Relaxed structures from a DFT study of S on O's site in ZrO2 (Pca21)

They can include metastable forms and reference structures, such as a clean host or a free molecule. Learned potentials proposed many of the starting structures, and made any amorphous part.

A periodic cell (O127SZr64, charge +4), relaxed in r2SCAN:
192
Lattice="0 10.1442 10.1948 0 10.1442 -10.1948 -10.5722 10.1442 0" pbc="T T T"
O -9.27 20.071 -9.035
O -1.217 10.407 -8.923
O -3.91 15.016 -8.92
O -6.55 15.485 -8.907
O -1.765 13.06 -8.386
O -7.361 18.337 -8.191
Zr -0.238 8.932 -7.653
Zr -2.807 11.368 -7.651
Zr -5.473 14.07 -7.646
Zr -8.116 16.433 -7.626
O -1.431 10.342 -6.364
O -4.071 15.049 -6.358
O -6.724 15.414 -6.363
O -9.337 20.044 -6.364
O -6.632 20.395 -6.267
O -8.657 22.574 -5.995
O -0.673 13.037 -5.897
O -3.416 17.478 -5.873
O -0.728 7.969 -5.818
O -3.334 12.356 -5.817
O -5.995 13.05 -5.807
O -5.999 18.058 -5.787
O -8.637 17.374 -5.749
Zr -2.506 8.967 -5.093
Zr -5.13 11.351 -5.109
Zr -7.78 14.048 -5.101
Zr -2.497 14.034 -5.057
Zr -10.433 16.401 -5.1
Zr -5.128 16.38 -5.073
Zr -7.755 19.021 -4.991
Zr -10.511 21.438 -5.042
O -1.23 5.279 -3.812
O -3.875 9.978 -3.817
O -1.238 10.335 -3.809
O -6.519 10.372 -3.824
O -9.177 15.025 -3.823
O -3.855 15.026 -3.795
O -6.517 15.408 -3.803
O -1.198 15.391 -3.803
O -9.166 20.138 -3.831
O -3.869 20.116 -3.81
O -6.505 20.484 -3.776
O -9.12 25.231 -3.769
O -9.826 22.532 -3.379
O -1.941 7.972 -3.265
O -4.593 12.352 -3.254
O -1.909 13 -3.305
O -9.867 17.42 -3.256
O -4.58 17.41 -3.257
O -1.939 18.081 -3.296
O -7.203 23.181 -3.312
O -7.255 13.063 -3.222
O -7.223 18.11 -3.208
Zr -0.183 3.887 -2.57
Zr -5.452 8.991 -2.571
Zr -8.094 11.335 -2.571
Zr -8.111 16.393 -2.565
Zr -2.798 6.273 -2.543
Zr -0.17 8.962 -2.531
Zr -2.824 11.337 -2.54
Zr -5.464 14.04 -2.529
Zr -0.149 14.042 -2.534
Zr -2.822 16.408 -2.529
Zr -5.431 19.114 -2.516
Zr -8.083 21.481 -2.54
O -1.41 5.249 -1.273
O -4.073 9.954 -1.267
O -6.714 10.349 -1.283
O -1.436 10.348 -1.273
O -9.347 15.025 -1.289
O -6.73 15.437 -1.261
O -1.439 15.414 -1.262
O -9.354 20.118 -1.28
O -4.065 20.118 -1.256
O -9.372 25.194 -1.251
O -4.099 15.035 -1.241
O -6.712 20.492 -1.249
O -8.659 22.515 -0.762
O -0.716 2.867 -0.719
O -3.358 7.261 -0.697
O -6.027 7.932 -0.737
O -0.724 7.979 -0.709
O -3.382 12.36 -0.727
O -6.083 13.031 -0.673
O -0.733 13.029 -0.741
O -8.656 17.403 -0.708
O -3.381 17.403 -0.699
O -5.991 18.107 -0.69
O -0.72 18.121 -0.719
O -3.348 22.486 -0.721
O -5.998 23.184 -0.721
O -8.638 27.523 -0.667
O -8.711 12.301 -0.607
Zr -10.5 11.221 -0.178
Zr -7.751 8.919 -0.099
Zr -7.839 14.081 -0.098
Zr -2.488 3.896 -0.016
Zr -5.13 6.221 -0.043
Zr -2.496 8.986 0.005
Zr -5.105 11.352 -0.034
Zr -2.49 14.055 0.001
Zr -10.421 16.439 -0.036
Zr -5.161 16.394 0.035
Zr -7.763 19.118 -0.002
Zr -2.52 19.097 -0.009
Zr -10.418 21.483 -0.003
Zr -5.13 21.491 0.016
Zr -7.794 24.193 0.015
Zr -10.443 26.547 0.012
O -1.362 5.43 1.244
O -6.401 10.237 1.214
O -3.844 10.001 1.293
O -1.216 10.359 1.273
O -9.251 14.993 1.269
O -3.874 15.037 1.301
O -6.574 15.233 1.307
O -1.241 15.42 1.285
O -9.15 20.102 1.274
O -3.857 20.116 1.29
O -6.504 20.48 1.291
O -9.166 25.192 1.292
O -4.648 7.25 1.786
O -4.719 12.353 1.835
O -1.969 13.049 1.824
O -7.221 18.074 1.821
O -1.972 18.131 1.821
O -9.864 22.501 1.812
O -4.528 22.521 1.833
O -7.206 23.186 1.816
O -1.991 8.029 1.877
O -9.909 17.379 1.851
O -4.613 17.385 1.854
O -9.903 27.543 1.869
O -7.675 12.857 1.99
Zr -2.901 6.327 2.526
Zr -0.177 8.99 2.543
Zr -7.924 10.65 2.485
Zr -0.165 14.047 2.55
Zr -2.808 16.407 2.544
Zr -8.101 21.485 2.544
Zr -0.371 4.257 2.607
Zr -5.336 8.908 2.618
Zr -2.809 11.357 2.553
Zr -5.38 14.078 2.64
Zr -8.124 16.437 2.557
Zr -5.443 19.126 2.556
S -9.096 12.708 2.707
O -4.056 10.002 3.849
O -1.434 10.371 3.816
O -4.063 15.064 3.842
O -1.435 15.422 3.83
O -6.694 15.466 3.849
O -9.362 20.128 3.811
O -4.06 20.134 3.82
O -6.71 20.503 3.821
O -9.358 25.197 3.818
O -1.482 5.377 3.874
O -9.364 15.1 3.887
O -0.701 8.011 4.411
O -3.399 12.391 4.354
O -6.055 13.046 4.377
O -0.714 13.051 4.383
O -8.629 17.441 4.379
O -3.355 17.426 4.37
O -5.982 18.154 4.405
O -8.645 22.496 4.382
Zr -2.488 8.991 5.084
Zr -5.124 11.359 5.131
Zr -2.476 14.057 5.106
Zr -5.102 16.474 5.114
Zr -7.772 19.15 5.087
Zr -10.419 21.487 5.088
Zr -7.699 14.205 5.198
Zr -10.407 16.487 5.168
O -9.161 20.12 6.347
O -1.242 10.35 6.363
O -3.866 15.054 6.38
O -6.494 15.45 6.401
O -4.574 12.351 6.925
O -1.942 13.04 6.919
O -4.573 17.43 6.936
O -7.235 18.139 6.949
O -9.85 17.423 6.96
O -9.884 22.457 6.969
Zr -0.194 8.958 7.592
Zr -2.826 11.35 7.629
Zr -5.434 14.036 7.664
Zr -8.076 16.438 7.694
O -1.435 10.316 8.884
O -4.049 15.023 8.916
O -6.708 15.392 8.929
O -9.342 20.064 8.851

A periodic cell (O127SZr64, charge -2), relaxed in r2SCAN:
192
Lattice="0 10.1442 10.1948 0 10.1442 -10.1948 -10.5722 10.1442 0" pbc="T T T"
O -1.242 10.289 -9.003
O -9.09 20.072 -8.961
O -3.9 15.033 -8.935
O -6.503 15.42 -8.926
O -7.194 18.1 -8.364
O -2.033 13.189 -8.316
Zr -0.127 9.002 -7.68
Zr -2.771 11.384 -7.68
Zr -5.44 14.039 -7.664
Zr -8.077 16.403 -7.658
O -1.394 10.346 -6.409
O -4.085 15.04 -6.37
O -6.705 15.389 -6.382
O -9.255 19.995 -6.373
O -1.521 15.473 -6.281
O -0.688 7.963 -5.859
O -3.324 12.324 -5.819
O -5.979 13.019 -5.827
O -8.602 17.359 -5.8
O -3.374 17.44 -5.839
O -5.987 18.061 -5.847
O -8.469 22.339 -5.654
O -0.688 13.152 -5.613
Zr -10.342 21.533 -5.175
Zr -2.452 8.981 -5.143
Zr -5.098 11.319 -5.119
Zr -7.755 14.023 -5.122
Zr -10.407 16.405 -5.129
Zr -5.115 16.397 -5.091
Zr -7.753 19.077 -5.085
Zr -2.492 14.017 -5.046
O -1.199 10.363 -3.863
O -1.207 5.256 -3.837
O -3.846 9.947 -3.835
O -6.484 10.339 -3.816
O -9.158 14.99 -3.85
O -3.872 15.035 -3.804
O -6.496 15.376 -3.839
O -1.222 15.424 -3.789
O -9.14 20.081 -3.816
O -3.855 20.104 -3.808
O -6.491 20.462 -3.789
O -9.124 25.171 -3.785
O -1.925 7.961 -3.328
O -4.571 12.328 -3.282
O -7.22 13.017 -3.281
O -9.863 17.398 -3.324
O -4.578 17.404 -3.26
O -7.19 18.058 -3.306
O -1.951 18.107 -3.258
O -9.865 22.463 -3.252
O -1.97 13.057 -3.185
O -7.194 23.166 -3.202
Zr -0.166 3.869 -2.573
Zr -2.777 6.269 -2.562
Zr -5.425 8.952 -2.563
Zr -0.148 8.981 -2.601
Zr -8.072 11.317 -2.562
Zr -2.788 11.314 -2.564
Zr -0.15 14.035 -2.567
Zr -8.084 16.359 -2.618
Zr -5.445 14.02 -2.55
Zr -2.793 16.391 -2.547
Zr -5.472 19.09 -2.507
Zr -8.093 21.446 -2.537
O -1.41 5.226 -1.303
O -4.049 9.948 -1.275
O -6.691 10.332 -1.265
O -1.423 10.332 -1.287
O -9.338 14.99 -1.297
O -4.069 15.006 -1.265
O -6.72 15.377 -1.292
O -1.42 15.409 -1.253
O -9.391 20.088 -1.256
O -4.079 20.1 -1.265
O -9.352 25.176 -1.263
O -6.756 20.432 -1.23
O -8.618 17.395 -0.908
O -0.752 7.927 -0.831
O -0.722 2.842 -0.743
O -3.337 7.256 -0.722
O -5.968 7.948 -0.735
O -8.645 12.309 -0.723
O -3.345 12.32 -0.718
O -6.006 13.009 -0.73
O -0.69 13.036 -0.703
O -3.355 17.381 -0.718
O -6.01 18.075 -0.69
O -0.695 18.095 -0.739
O -8.627 22.485 -0.725
O -3.345 22.47 -0.705
O -5.972 23.173 -0.699
O -8.613 27.528 -0.703
Zr -10.424 11.246 -0.138
Zr -10.368 16.431 -0.108
Zr -2.473 3.888 0.002
Zr -5.118 6.236 -0.034
Zr -7.737 8.938 -0.018
Zr -2.446 8.96 -0.011
Zr -5.093 11.33 -0.005
Zr -7.776 14.027 0.011
Zr -2.461 14.023 -0.014
Zr -5.139 16.374 0.003
Zr -2.493 19.086 -0.012
Zr -5.15 21.444 0.009
Zr -10.395 21.47 0.014
Zr -7.767 24.176 -0.013
Zr -10.405 26.546 -0.003
Zr -7.854 18.99 0.112
O -1.283 5.444 1.223
O -6.511 15.356 1.249
O -3.822 9.948 1.276
O -6.434 10.292 1.287
O -1.175 10.295 1.274
O -3.847 15.019 1.276
O -9.211 15.083 1.265
O -1.208 15.402 1.278
O -3.843 20.107 1.274
O -9.086 20.226 1.276
O -6.478 20.455 1.304
O -9.136 25.182 1.272
O -9.625 17.725 1.382
O -4.563 7.262 1.791
O -4.562 12.328 1.824
O -7.207 12.986 1.819
O -1.922 13.021 1.824
O -4.558 17.392 1.818
O -1.912 18.091 1.808
O -9.847 22.511 1.84
O -4.592 22.459 1.843
O -7.213 23.189 1.819
O -9.851 27.557 1.834
O -1.911 7.975 1.869
O -7.172 18.086 1.898
S -10.073 12.216 2.148
Zr -2.852 6.278 2.53
Zr -2.77 11.318 2.535
Zr -0.148 14.038 2.542
Zr -5.443 14.05 2.535
Zr -2.788 16.403 2.533
Zr -5.417 19.093 2.548
Zr -5.394 8.934 2.557
Zr -0.128 8.851 2.6
Zr -7.901 11.231 2.589
Zr -8.232 16.416 2.624
Zr -8.058 21.486 2.55
Zr -0.228 4.307 2.653
O -4.03 9.96 3.825
O -1.395 10.36 3.819
O -4.037 15.015 3.819
O -6.654 15.417 3.819
O -1.414 15.408 3.819
O -9.318 20.094 3.812
O -4.026 20.117 3.808
O -6.674 20.488 3.836
O -9.341 25.165 3.809
O -6.609 10.274 3.874
O -9.207 14.851 3.942
O -3.323 12.319 4.382
O -5.948 13.006 4.356
O -0.685 13.039 4.387
O -8.601 17.427 4.414
O -3.335 17.41 4.355
O -5.941 18.131 4.417
O -8.626 22.469 4.389
O -0.693 8.037 4.474
Zr -2.47 8.979 5.094
Zr -5.091 11.316 5.114
Zr -7.704 14.007 5.125
Zr -2.47 14.034 5.082
Zr -10.369 16.392 5.051
Zr -5.109 16.391 5.075
Zr -7.731 19.122 5.1
Zr -10.402 21.454 5.072
O -1.217 10.345 6.365
O -3.839 15.034 6.37
O -6.479 15.398 6.38
O -9.133 20.106 6.35
O -4.563 12.337 6.926
O -1.936 13.023 6.915
O -9.825 17.419 6.927
O -4.562 17.393 6.933
O -7.201 18.107 6.94
O -9.867 22.444 6.944
Zr -0.166 8.928 7.594
Zr -2.806 11.331 7.644
Zr -8.089 16.401 7.639
Zr -5.434 14.03 7.654
O -1.43 10.3 8.882
O -4.048 15.027 8.915
O -6.697 15.399 8.92
O -9.325 20.043 8.869

A periodic cell (O127SZr64, charge -3, atomic moments summing to 0.7 μB), relaxed in r2SCAN:
192
Lattice="0 10.1442 10.1948 0 10.1442 -10.1948 -10.5722 10.1442 0" pbc="T T T"
O -1.218 10.367 -8.997
O -9.186 20.123 -8.966
O -3.878 15.007 -8.929
O -6.502 15.415 -8.929
O -2.009 12.967 -8.418
O -7.214 18.108 -8.375
Zr -0.145 9.046 -7.674
Zr -2.819 11.293 -7.665
Zr -5.441 14.036 -7.666
Zr -8.095 16.421 -7.652
O -1.433 10.307 -6.372
O -4.096 15.061 -6.37
O -6.709 15.402 -6.385
O -9.239 19.919 -6.329
O -0.705 7.952 -5.829
O -3.342 12.314 -5.83
O -5.982 13.031 -5.848
O -8.597 17.346 -5.789
O -3.389 17.456 -5.831
O -5.993 18.095 -5.849
O -8.557 22.438 -5.714
O -0.701 13.12 -5.435
Zr -10.363 21.442 -5.15
Zr -2.467 8.958 -5.089
Zr -5.099 11.341 -5.123
Zr -7.763 14.042 -5.129
Zr -10.395 16.415 -5.114
Zr -5.138 16.413 -5.099
Zr -7.729 19.095 -5.096
Zr -2.528 14.046 -5.027
O -6.48 10.309 -3.858
O -1.214 5.266 -3.82
O -3.865 9.952 -3.825
O -1.227 10.33 -3.817
O -9.139 15.018 -3.835
O -3.912 15.069 -3.796
O -6.521 15.407 -3.828
O -1.23 15.43 -3.752
O -9.144 20.092 -3.812
O -3.852 20.121 -3.831
O -6.499 20.48 -3.823
O -9.144 25.169 -3.824
O -7.187 13.008 -3.352
O -1.932 7.95 -3.257
O -4.571 12.344 -3.293
O -9.871 17.411 -3.298
O -4.574 17.428 -3.272
O -7.209 18.083 -3.26
O -1.949 18.097 -3.289
O -9.858 22.46 -3.208
O -7.218 23.2 -3.242
O -1.998 13.072 -3.118
Zr -8.068 11.314 -2.651
Zr -0.152 3.876 -2.583
Zr -5.439 8.955 -2.566
Zr -0.15 8.961 -2.551
Zr -0.171 14.021 -2.558
Zr -5.449 19.108 -2.551
Zr -8.101 21.49 -2.568
Zr -2.786 6.239 -2.546
Zr -2.8 11.318 -2.546
Zr -5.473 14.038 -2.549
Zr -8.108 16.38 -2.535
Zr -2.803 16.395 -2.54
O -4.063 9.941 -1.279
O -6.7 10.318 -1.309
O -1.416 10.332 -1.268
O -9.404 15.018 -1.289
O -4.071 15.015 -1.264
O -6.726 15.402 -1.263
O -9.355 20.124 -1.28
O -4.074 20.104 -1.28
O -6.714 20.482 -1.28
O -9.351 25.173 -1.276
O -1.421 5.237 -1.248
O -1.426 15.417 -1.239
O -8.625 12.296 -0.968
O -0.82 2.757 -0.932
O -5.985 13 -0.755
O -8.675 17.474 -0.803
O -0.697 18.096 -0.75
O -3.341 7.253 -0.725
O -5.987 7.944 -0.741
O -0.702 7.957 -0.709
O -3.338 12.31 -0.702
O -0.677 13.048 -0.685
O -3.345 17.4 -0.723
O -5.986 18.102 -0.718
O -8.614 22.475 -0.701
O -3.381 22.482 -0.744
O -5.991 23.184 -0.723
O -8.604 27.527 -0.704
Zr -10.422 11.223 -0.233
Zr -2.454 3.865 0.001
Zr -5.117 6.246 -0.013
Zr -2.462 8.948 -0.005
Zr -7.752 8.967 -0.017
Zr -5.125 11.314 -0.009
Zr -2.47 14.025 -0.011
Zr -5.131 16.378 -0.002
Zr -7.773 19.111 -0.033
Zr -2.483 19.091 -0.024
Zr -10.4 21.478 -0.011
Zr -5.133 21.478 -0.022
Zr -7.766 24.188 -0.011
Zr -10.397 26.559 -0.001
Zr -7.772 13.935 0.079
Zr -10.385 16.385 0.053
O -8.858 15.409 1.1
O -6.492 10.296 1.246
O -1.247 5.281 1.345
O -3.854 9.944 1.266
O -1.214 10.345 1.264
O -3.793 15.044 1.28
O -6.371 15.372 1.309
O -1.19 15.421 1.285
O -9.138 20.114 1.253
O -3.87 20.085 1.256
O -6.505 20.489 1.26
O -9.136 25.182 1.274
S -9.671 12.868 1.39
O -4.581 7.261 1.801
O -4.518 12.329 1.788
O -1.913 13.037 1.821
O -4.555 17.419 1.822
O -7.203 18.12 1.792
O -1.916 18.126 1.803
O -4.612 22.45 1.826
O -9.854 22.48 1.821
O -7.224 23.19 1.816
O -9.85 27.576 1.826
O -1.951 7.983 1.853
O -7.059 12.988 1.872
O -9.876 17.465 1.867
Zr -2.835 6.26 2.545
Zr -5.437 8.98 2.53
Zr -2.793 11.331 2.515
Zr -0.149 14.042 2.528
Zr -2.775 16.425 2.535
Zr -5.439 19.114 2.518
Zr -8.079 21.476 2.517
Zr -0.162 8.979 2.55
Zr -8.179 11.309 2.63
Zr -5.386 14.012 2.557
Zr -8.028 16.44 2.575
Zr -0.517 3.885 2.918
O -4.04 9.97 3.805
O -6.633 10.343 3.826
O -1.421 10.368 3.81
O -9.359 15.047 3.796
O -4.03 15.057 3.832
O -6.677 15.411 3.839
O -1.405 15.42 3.815
O -9.327 20.12 3.786
O -4.066 20.081 3.816
O -6.693 20.484 3.8
O -9.35 25.165 3.811
O -1.461 5.481 3.988
O -3.354 12.357 4.331
O -0.701 13.04 4.342
O -5.993 18.084 4.338
O -8.622 22.481 4.341
O -0.67 8.042 4.435
O -5.944 13.068 4.431
O -8.64 17.433 4.401
O -3.34 17.414 4.374
Zr -10.409 21.478 5.047
Zr -2.481 8.98 5.071
Zr -5.116 11.329 5.075
Zr -7.756 14.05 5.091
Zr -2.47 14.047 5.059
Zr -10.396 16.415 5.104
Zr -5.105 16.4 5.086
Zr -7.747 19.116 5.066
O -1.218 10.351 6.344
O -9.161 20.078 6.309
O -3.853 15.026 6.371
O -6.496 15.42 6.378
O -1.953 13.024 6.834
O -9.863 22.474 6.831
O -4.585 12.334 6.927
O -4.566 17.398 6.921
O -7.217 18.096 6.907
O -9.853 17.381 6.951
Zr -0.183 8.931 7.564
Zr -2.805 11.36 7.622
Zr -5.442 14.036 7.633
Zr -8.08 16.395 7.643
O -1.452 10.261 8.845
O -9.316 20.007 8.828
O -4.059 15.026 8.916
O -6.7 15.405 8.918

A periodic cell (O127SZr64, charge -1, atomic moments summing to 0.7 μB), relaxed in r2SCAN:
192
Lattice="0 10.1442 10.1948 0 10.1442 -10.1948 -10.5722 10.1442 0" pbc="T T T"
O -9.349 19.851 -9.117
O -1.329 10.368 -8.988
O -3.892 15.033 -8.926
O -6.515 15.413 -8.926
O -7.22 18.095 -8.362
O -1.986 13.132 -8.305
Zr -0.118 9.035 -7.683
Zr -2.811 11.347 -7.683
Zr -5.456 14.041 -7.66
Zr -8.102 16.398 -7.643
O -1.41 10.335 -6.401
O -4.073 15.03 -6.375
O -6.713 15.377 -6.38
O -9.224 20.021 -6.362
O -0.691 7.975 -5.797
O -3.327 12.322 -5.81
O -5.987 13.023 -5.826
O -8.61 17.335 -5.758
O -3.364 17.418 -5.829
O -6.006 18.035 -5.84
O -0.676 13.139 -5.654
O -8.526 22.316 -5.346
Zr -2.467 8.972 -5.118
Zr -5.115 11.326 -5.115
Zr -7.774 14.034 -5.113
Zr -2.488 14.022 -5.07
Zr -10.419 16.406 -5.104
Zr -5.127 16.386 -5.101
Zr -7.781 19.067 -5.086
Zr -10.402 21.465 -5.142
O -1.237 10.355 -3.851
O -1.219 5.253 -3.818
O -3.866 9.951 -3.828
O -6.501 10.334 -3.823
O -9.157 15.01 -3.817
O -3.867 15.038 -3.814
O -6.519 15.41 -3.834
O -1.231 15.428 -3.798
O -9.193 20.055 -3.808
O -3.856 20.094 -3.825
O -6.512 20.482 -3.791
O -9.164 25.187 -3.787
O -1.94 7.966 -3.275
O -4.584 12.338 -3.297
O -7.228 13.033 -3.296
O -4.591 17.409 -3.262
O -1.937 18.092 -3.307
O -1.987 13.069 -3.203
O -9.886 17.387 -3.246
O -7.233 18.098 -3.235
O -9.944 22.427 -3.154
O -7.193 23.214 -3.202
Zr -2.796 6.261 -2.551
Zr -0.169 8.979 -2.573
Zr -8.084 11.323 -2.589
Zr -2.822 11.332 -2.557
Zr -5.454 14.037 -2.575
Zr -8.11 16.391 -2.564
Zr -2.809 16.403 -2.552
Zr -8.117 21.492 -2.605
Zr -0.166 3.874 -2.547
Zr -5.45 8.961 -2.548
Zr -0.172 14.037 -2.54
Zr -5.464 19.109 -2.543
O -1.421 5.254 -1.268
O -4.083 9.972 -1.271
O -6.715 10.35 -1.257
O -1.429 10.339 -1.292
O -9.37 15.037 -1.274
O -4.079 15.031 -1.276
O -6.715 15.415 -1.292
O -1.437 15.415 -1.257
O -9.353 20.099 -1.276
O -4.077 20.117 -1.283
O -6.727 20.5 -1.271
O -9.365 25.188 -1.252
O -8.679 12.336 -0.772
O -6.003 13.026 -0.797
O -0.719 18.102 -0.754
O -0.731 2.856 -0.719
O -3.346 7.27 -0.724
O -5.986 7.95 -0.737
O -0.712 7.972 -0.713
O -3.361 12.334 -0.72
O -0.711 13.051 -0.685
O -8.635 17.408 -0.716
O -3.361 17.41 -0.729
O -5.997 18.129 -0.706
O -8.625 22.475 -0.712
O -3.354 22.479 -0.726
O -5.971 23.202 -0.692
O -8.631 27.55 -0.693
Zr -10.417 11.215 -0.136
Zr -2.481 3.885 0.003
Zr -5.134 6.251 -0.02
Zr -7.768 8.988 0.032
Zr -2.491 8.979 -0.013
Zr -5.154 11.347 0.008
Zr -7.775 14.027 -0.045
Zr -2.486 14.033 -0.011
Zr -10.405 16.426 -0.023
Zr -5.128 16.419 -0.027
Zr -7.78 19.127 -0.017
Zr -2.5 19.114 -0.011
Zr -10.403 21.484 -0.028
Zr -5.144 21.474 -0.01
Zr -7.775 24.18 -0.007
Zr -10.414 26.572 0.019
O -1.277 5.365 1.266
O -3.869 9.968 1.27
O -6.499 10.349 1.338
O -1.225 10.355 1.253
O -9.175 15.031 1.292
O -3.865 15.056 1.267
O -1.229 15.41 1.279
O -6.521 15.468 1.251
O -9.161 20.107 1.26
O -3.905 20.094 1.264
O -6.525 20.488 1.272
O -9.149 25.16 1.282
O -7.089 13.071 1.645
O -4.585 7.262 1.801
O -4.55 12.367 1.808
O -1.938 13.047 1.833
O -9.874 17.407 1.833
O -4.577 17.412 1.826
O -7.239 18.123 1.841
O -1.92 18.114 1.806
O -9.869 22.476 1.825
O -4.587 22.472 1.826
O -7.226 23.177 1.824
O -1.96 8.002 1.851
O -9.899 27.49 1.913
S -9.912 12.113 2.173
Zr -2.855 6.291 2.531
Zr -5.447 8.948 2.54
Zr -0.163 8.982 2.52
Zr -2.804 11.34 2.525
Zr -0.161 14.041 2.535
Zr -5.42 14.11 2.482
Zr -8.085 16.414 2.547
Zr -2.786 16.43 2.536
Zr -5.452 19.114 2.533
Zr -8.095 21.475 2.531
Zr -0.246 4.133 2.615
Zr -7.649 11.666 2.998
O -4.012 9.939 3.813
O -1.402 10.355 3.801
O -4.06 15.015 3.832
O -6.666 15.41 3.807
O -1.424 15.418 3.823
O -9.344 20.103 3.793
O -4.05 20.109 3.805
O -6.7 20.486 3.816
O -9.362 25.152 3.831
O -1.462 5.335 3.86
O -6.552 10.221 3.935
O -9.371 15.099 3.876
O -6.1 12.849 4.171
O -0.687 7.991 4.379
O -3.362 12.338 4.374
O -0.712 13.037 4.37
O -8.621 17.417 4.386
O -3.337 17.408 4.367
O -5.974 18.11 4.374
O -8.634 22.473 4.362
Zr -2.466 8.966 5.061
Zr -5.062 11.279 5.113
Zr -2.473 14.043 5.085
Zr -7.769 14.075 5.127
Zr -10.418 16.444 5.149
Zr -5.108 16.409 5.089
Zr -7.754 19.113 5.076
Zr -10.406 21.474 5.064
O -1.228 10.344 6.344
O -9.149 20.108 6.315
O -3.853 15.037 6.373
O -6.493 15.412 6.364
O -4.571 12.348 6.901
O -1.941 13.03 6.918
O -9.852 17.416 6.936
O -4.578 17.404 6.927
O -7.225 18.104 6.92
O -9.875 22.467 6.906
Zr -0.18 8.96 7.594
Zr -2.811 11.341 7.632
Zr -5.442 14.041 7.655
Zr -8.09 16.414 7.671
O -9.331 20.088 8.802
O -1.43 10.307 8.87
O -4.056 15.039 8.924
O -6.707 15.411 8.918
